Relaxed structures: Y3Pt2Zn9

One point defect at a time was put into Y3Pt2Zn9: Zn vacancy (8-fold site); Pt-on-Zn antisite (5-fold site). The perfect cell has 28 atoms. Its lattice was held, and the atoms relaxed.

A neutral Zn vacancy (8-fold site) in Y3Pt2Zn9 (C2/m), 28-atom cell, relaxed in r2SCAN:
{"group": "C2/m", "cell": {"a": 13.644, "b": 8.85, "c": 8.459, "beta": 108.06}, "sites": [["Pt", "8j", 0.001, 0.2721, 0.2433], ["Y", "2a", 0, 0, 0], ["Y", "2c", 0, 0, 0.5], ["Y", "4i", 0.1784, 0.5, 0.3354], ["Y", "4i", 0.1854, 0.5, 0.8472], ["Zn", "2b", 0, 0.5, 0], ["Zn", "8j", 0.113, 0.2908, 0.5568], ["Zn", "8j", 0.1304, 0.2748, 0.0649], ["Zn", "8j", 0.1768, 0.1414, 0.83], ["Zn", "8j", 0.1842, 0.1449, 0.35]]}

A neutral Zn vacancy (8-fold site) in Y3Pt2Zn9 (C2/m), 28-atom cell, relaxed in PBEsol (doubtful: it relaxed to a cell whose proportions differ from the given one's by over 8%):
{"group": "C2/m", "cell": {"a": 13.541, "b": 8.778, "c": 8.399, "beta": 108.07}, "sites": [["Pt", "8j", 0.001, 0.2767, 0.2401], ["Y", "2a", 0, 0, 0], ["Y", "2c", 0, 0, 0.5], ["Y", "4i", 0.1793, 0.5, 0.3339], ["Y", "4i", 0.1893, 0.5, 0.851], ["Zn", "2b", 0, 0.5, 0], ["Zn", "8j", 0.1097, 0.3, 0.5554], ["Zn", "8j", 0.1324, 0.2735, 0.0656], ["Zn", "8j", 0.1753, 0.1419, 0.8252], ["Zn", "8j", 0.1838, 0.1457, 0.3536]]}

A neutral Pt-on-Zn antisite (5-fold site) in Y3Pt2Zn9 (C2/m), 28-atom cell, relaxed in r2SCAN:
28
Lattice="-2.1147 4.4249 6.4859 -2.1147 -4.4249 6.4859 8.4586 0 0" pbc="T T T"
Zn 2.121 1.212 2.136
Zn 2.125 -1.244 2.182
Zn 6.318 -1.27 2.283
Zn 6.328 1.246 2.251
Y 0.001 0.004 3.977
Y 4.22 0.015 4.022
Zn 2.086 -1.917 4.804
Zn 2.115 1.923 4.792
Zn 6.336 1.907 4.832
Zn 6.367 -1.914 4.851
Pt 4.226 -1.847 6.494
Pt 0 -1.744 6.501
Zn -2.113 -0.002 6.538
Zn 2.112 -0.001 6.468
Pt -0.007 1.772 6.484
Pt 4.231 1.789 6.554
Zn 2.106 -1.973 8.128
Zn 2.099 1.976 8.11
Zn -2.113 -1.971 8.173
Zn -2.11 1.953 8.199
Y 0.014 -0.012 9.017
Y 4.215 -0.019 9.013
Pt 2.122 -1.18 10.663
Zn 2.127 1.36 10.684
Zn -2.121 -1.247 10.808
Zn -2.122 1.221 10.834
Y 0.254 -0.007 12.866
Y 4.046 -0.031 12.913

A neutral Pt-on-Zn antisite (5-fold site) in Y3Pt2Zn9 (C2/m), 28-atom cell, relaxed in PBEsol (doubtful: it relaxed to a cell whose proportions differ from the given one's by over 8%):
28
Lattice="-2.0998 4.389 6.4367 -2.0998 -4.389 6.4367 8.3992 0 0" pbc="T T T"
Zn 2.106 1.204 2.13
Zn 2.111 -1.234 2.171
Zn 6.283 1.234 2.235
Zn 6.273 -1.257 2.267
Y 0 0 3.942
Y 4.191 0.017 3.987
Zn 2.094 1.901 4.748
Zn 2.073 -1.9 4.762
Zn 6.321 -1.896 4.808
Zn 6.297 1.886 4.788
Pt 4.197 -1.809 6.444
Pt -0.001 -1.718 6.45
Zn 2.101 -0.001 6.421
Pt -0.007 1.74 6.435
Zn -2.103 -0.003 6.49
Pt 4.203 1.763 6.499
Zn -2.099 -1.952 8.118
Zn 2.091 -1.956 8.07
Zn -2.096 1.934 8.144
Zn 2.085 1.957 8.053
Y 0.015 -0.011 8.955
Y 4.183 -0.018 8.952
Pt 2.107 -1.172 10.591
Zn 2.111 1.352 10.598
Zn -2.107 -1.236 10.717
Zn -2.107 1.213 10.743
Y 0.256 -0.009 12.768
Y 4.018 -0.03 12.814
